Relaxed structures: Ca2LaCu4Si4

In Ca2LaCu4Si4, one Cu atom in 12 (3-fold site) was replaced by Mn or Ag. All runs used one cell of 33 atoms, in which the atoms and the lattice relaxed.

Ca2LaCu4Si4 (C2/m), relaxed in r2SCAN:
{"group": "C2/m", "cell": {"a": 5.898, "b": 23.44, "c": 4.132, "beta": 134.38}, "sites": [["Ca", "4g", 0, 0.1513, 0], ["Cu", "4g", 0, 0.401, 0], ["Cu", "4h", 0, 0.2497, 0.5], ["La", "2c", 0, 0, 0.5], ["Si", "4g", 0, 0.3021, 0], ["Si", "4h", 0, 0.4483, 0.5]]}

Ca2LaCu4Si4 (C2/m), relaxed in PBEsol:
{"group": "C2/m", "cell": {"a": 5.83, "b": 23.357, "c": 4.101, "beta": 134.61}, "sites": [["Ca", "4g", 0, 0.1509, 0], ["Cu", "4g", 0, 0.4012, 0], ["Cu", "4h", 0, 0.2498, 0.5], ["La", "2c", 0, 0, 0.5], ["Si", "4g", 0, 0.3024, 0], ["Si", "4h", 0, 0.4485, 0.5]]}

Ca2LaCu4Si4 (C2/m), relaxed in HSE06:
{"group": "C2/m", "cell": {"a": 5.923, "b": 23.567, "c": 4.164, "beta": 134.58}, "sites": [["Ca", "4g", 0, 0.1516, 0], ["Cu", "4g", 0, 0.4009, 0], ["Cu", "4h", 0, 0.2499, 0.5], ["La", "2c", 0, 0, 0.5], ["Si", "4g", 0, 0.3019, 0], ["Si", "4h", 0, 0.4489, 0.5]]}

Mn substituting for Cu (3-fold site) in Ca2LaCu4Si4 (C2/m), 1 in 12, spin-polarized, relaxed in r2SCAN:
33
Lattice="-4.1531 4.2222 0 -8.3025 -4.2185 0 2.0766 -2.1111 11.7594" pbc="T T T"
La -10.373 0.004 0.047
La -6.228 0.002 0.01
La -2.083 0 0.047
Si -8.299 -2.107 1.243
Si -4.151 -2.109 1.23
Si -4.157 2.11 1.243
Cu -6.225 -2.118 2.338
Cu -6.231 2.121 2.338
Cu -2.077 2.111 2.346
Ca -8.293 0.008 3.552
Ca -4.163 -0.004 3.552
Ca 0 0 3.583
Si -6.219 -2.104 4.656
Si -2.083 -2.115 4.656
Si -2.077 2.111 4.653
Cu -6.161 -4.221 5.853
Cu -4.151 -2.109 5.884
Cu -8.305 -2.042 5.858
Cu -6.228 0.002 5.878
Cu -2.141 0.002 5.853
Cu -4.15 2.046 5.858
Si 0 0 6.952
Si -8.274 0.015 7.121
Si -4.182 -0.011 7.121
Ca -6.199 -2.095 8.187
Ca -2.103 -2.124 8.187
Ca -2.077 2.111 8.16
Cu -4.137 -4.267 9.446
Cu -4.165 0.049 9.446
Mn 0 0 9.36
Si -6.196 -4.228 10.583
Si -6.228 0.002 10.567
Si -2.107 0.009 10.583

Mn substituting for Cu (3-fold site) in Ca2LaCu4Si4 (C2/m), 1 in 12, spin-polarized, relaxed in PBEsol:
33
Lattice="-4.117 4.154 0 -8.2289 -4.149 0 2.0585 -2.077 11.6782" pbc="T T T"
La -10.282 -0.011 0.002
La -6.173 0.002 0.011
La -2.064 0.016 0.002
Si -8.225 -2.075 1.219
Si -4.114 -2.075 1.217
Si -4.121 2.08 1.219
Cu -6.171 -2.098 2.31
Cu -6.175 2.103 2.31
Cu -2.058 2.077 2.316
Ca -8.221 0.006 3.516
Ca -4.125 -0.001 3.516
Ca 0 0 3.537
Si -6.167 -2.068 4.618
Si -2.061 -2.081 4.618
Si -2.058 2.077 4.616
Cu -6.129 -4.151 5.819
Cu -4.114 -2.075 5.844
Cu -8.233 -2.033 5.828
Cu -6.173 0.002 5.837
Cu -2.1 0.002 5.819
Cu -4.112 2.038 5.828
Si 0 0 6.992
Si -8.203 0.019 7.071
Si -4.143 -0.014 7.071
Ca -2.058 2.077 8.148
Ca -6.162 -2.073 8.155
Ca -2.067 -2.076 8.155
Mn 0 0 9.333
Cu -4.102 -4.184 9.384
Cu -4.127 0.035 9.384
Si -6.168 -4.153 10.488
Si -6.173 0.002 10.502
Si -2.061 0.004 10.488

Ag substituting for Cu (3-fold site) in Ca2LaCu4Si4 (C2/m), 1 in 12, relaxed in r2SCAN:
33
Lattice="-4.1589 4.2175 0 -8.3046 -4.2043 0 2.0794 -2.1088 11.8015" pbc="T T T"
La -10.37 0.006 0.04
La -6.232 0.007 0.03
La -2.094 0.007 0.04
Si -8.298 -2.11 1.243
Si -4.152 -2.102 1.236
Si -4.165 2.123 1.243
Cu -2.079 2.109 2.334
Cu -6.228 -2.106 2.355
Cu -6.236 2.12 2.355
Ca -8.296 0.014 3.566
Ca -4.167 -0.001 3.566
Ca 0 0 3.588
Si -2.079 2.109 4.647
Si -6.224 -2.1 4.677
Si -2.081 -2.105 4.677
Cu -6.15 -4.221 5.87
Cu -4.152 -2.102 5.908
Cu -8.319 -2.023 5.878
Cu -6.232 0.007 5.902
Cu -2.155 0.017 5.87
Cu -4.144 2.037 5.878
Si 0 0 6.918
Si -8.288 0.019 7.162
Si -4.176 -0.006 7.162
Ca -6.209 -2.099 8.222
Ca -2.096 -2.105 8.222
Ca -2.079 2.109 8.2
Ag 0 0 9.387
Cu -4.121 -4.234 9.481
Cu -4.183 0.03 9.481
Si -6.138 -4.218 10.638
Si -6.232 0.007 10.606
Si -2.166 0.014 10.638

Ag substituting for Cu (3-fold site) in Ca2LaCu4Si4 (C2/m), 1 in 12, relaxed in PBEsol:
33
Lattice="-4.1278 4.1532 0 -8.2412 -4.139 0 2.0639 -2.0766 11.7587" pbc="T T T"
La -10.291 0.006 0.04
La -6.185 0.007 0.03
La -2.078 0.008 0.04
Si -8.237 -2.079 1.234
Si -4.121 -2.069 1.225
Si -4.132 2.093 1.234
Cu -6.18 -2.073 2.338
Cu -6.189 2.087 2.338
Cu -2.064 2.077 2.323
Ca -8.234 0.015 3.542
Ca -4.135 -0.001 3.542
Ca 0 0 3.569
Si -2.064 2.077 4.628
Si -6.176 -2.065 4.651
Si -2.065 -2.074 4.651
Cu -6.1 -4.151 5.852
Cu -4.121 -2.069 5.883
Cu -8.252 -1.989 5.852
Cu -6.185 0.007 5.883
Cu -2.142 0.012 5.852
Cu -4.117 2.003 5.852
Si 0 0 6.903
Si -8.223 0.024 7.145
Si -4.146 -0.009 7.145
Ca -6.162 -2.067 8.203
Ca -2.08 -2.072 8.203
Ca -2.064 2.077 8.176
Ag 0 0 9.356
Cu -4.092 -4.171 9.454
Cu -4.149 0.032 9.454
Si -6.098 -4.156 10.604
Si -6.185 0.007 10.574
Si -2.143 0.017 10.604

Ag substituting for Cu (3-fold site) in Ca2LaCu4Si4 (C2/m), 1 in 12, relaxed in HSE06:
33
Lattice="-4.1898 4.2216 0 -8.3681 -4.2102 0 2.0949 -2.1108 11.8599" pbc="T T T"
La -10.449 0.006 0.037
La -6.279 0.006 0.028
La -2.109 0.006 0.037
Si -8.365 -2.112 1.23
Si -4.184 -2.105 1.23
Si -4.193 2.123 1.23
Cu -2.095 2.111 2.348
Cu -6.279 -2.112 2.367
Cu -6.279 2.124 2.367
Ca -8.36 0.013 3.591
Ca -4.198 -0.002 3.591
Ca 0 0 3.609
Si -6.275 -2.106 4.709
Si -2.093 -2.104 4.709
Si -2.095 2.111 4.679
Cu -6.198 -4.228 5.909
Cu -4.184 -2.105 5.927
Cu -8.386 -2.028 5.904
Cu -6.279 0.006 5.934
Cu -2.17 0.018 5.909
Cu -4.172 2.039 5.904
Si 0 0 6.949
Si -8.349 0.019 7.194
Si -4.209 -0.008 7.194
Ca -2.095 2.111 8.236
Ca -6.254 -2.098 8.255
Ca -2.114 -2.112 8.255
Ag 0 0 9.429
Cu -4.155 -4.236 9.53
Cu -4.213 0.026 9.53
Si -6.196 -4.223 10.699
Si -6.279 0.006 10.68
Si -2.172 0.013 10.699
